Relaxed structures: TiSi

The outermost plane of Si on both faces of a (100) film of TiSi was replaced by C, Al or Cu. The film has 12 atoms in its cell. They relaxed, at the in-plane lattice that an earlier step gave it.

A (100) film of TiSi, about 10 Å thick, relaxed in PBE (VASP):
12
Lattice="3.6504 0 0 0 5.0107 0 0 0 21.8336" pbc="T T F"
Ti 0.913 1.947 6.844
Si 0.913 4.395 7.154
Si 2.738 0.695 7.95
Ti 2.738 3.134 8.793
Ti 0.913 0.646 9.764
Si 0.913 3.222 10.624
Si 2.738 1.789 11.21
Ti 2.738 4.364 12.07
Ti 0.913 1.877 13.041
Si 0.913 4.316 13.883
Si 2.738 0.616 14.68
Ti 2.738 3.063 14.99

A (100) film of TiSi, about 10 Å thick, with C for the outermost Si, relaxed in PBE (VASP):
12
Lattice="3.6504 0 0 0 5.0107 0 0 0 21.1735" pbc="T T F"
Ti 0.913 2.448 6.574
Si 2.738 0.836 7.369
C 0.913 4.15 7.556
Ti 2.738 3.306 8.539
Ti 0.913 0.646 9.238
Si 0.913 3.271 10.424
Si 2.738 1.74 10.749
Ti 2.738 4.365 11.936
Ti 0.913 1.705 12.634
C 2.738 0.861 13.617
Si 0.913 4.175 13.805
Ti 2.738 2.563 14.6

A (100) film of TiSi, about 10 Å thick, with Al for the outermost Si, relaxed in PBE (VASP):
12
Lattice="3.6504 0 0 0 5.0107 0 0 0 21.1735" pbc="T T F"
Ti 0.913 1.909 6.4
Al 0.913 4.377 6.654
Si 2.738 0.719 7.607
Ti 2.738 3.133 8.477
Ti 0.913 0.653 9.41
Si 0.913 3.226 10.286
Si 2.738 1.784 10.888
Ti 2.738 4.358 11.763
Ti 0.913 1.878 12.696
Si 0.913 4.291 13.567
Al 2.738 0.634 14.52
Ti 2.738 3.101 14.774

A (100) film of TiSi, about 10 Å thick, with Cu for the outermost Si, spin-polarized, relaxed in PBE (VASP):
12
Lattice="3.6504 0 0 0 5.0107 0 0 0 21.1735" pbc="T T F"
Ti 0.913 1.967 6.481
Cu 0.913 4.359 6.976
Si 2.738 0.663 7.571
Ti 2.738 3.098 8.432
Ti 0.913 0.65 9.419
Si 0.913 3.23 10.288
Si 2.738 1.781 10.886
Ti 2.738 4.361 11.755
Ti 0.913 1.912 12.741
Si 0.913 4.347 13.603
Cu 2.738 0.652 14.198
Ti 2.738 3.043 14.692
